Relaxed structures: BeTe

A uniaxial stress strained BeTe along [111]. Positive strain is tensile. The atoms and the rest of the lattice relaxed, so that the only stress is the imposed one.

BeTe (F-43m), -0.5% uniaxial strain along [111], relaxed in PBEsol (Quantum ESPRESSO):
{"group": "R3m", "cell": {"a": 3.968, "c": 9.664}, "sites": [["Be", "3a", 0, 0, 0.9997], ["Te", "3a", 0, 0, 0.2503]]}

BeTe (F-43m), +0.5% uniaxial strain along [111], relaxed in PBEsol (Quantum ESPRESSO):
{"group": "R3m", "cell": {"a": 3.962, "c": 9.761}, "sites": [["Be", "3a", 0, 0, 0.0002], ["Te", "3a", 0, 0, 0.2498]]}

BeTe (F-43m), +1% uniaxial strain along [111], other dimensions held, relaxed in PBEsol (Quantum ESPRESSO):
{"group": "R3m", "cell": {"a": 3.965, "c": 9.809}, "sites": [["Be", "3a", 0, 0, 0.0004], ["Te", "3a", 0, 0, 0.2496]]}
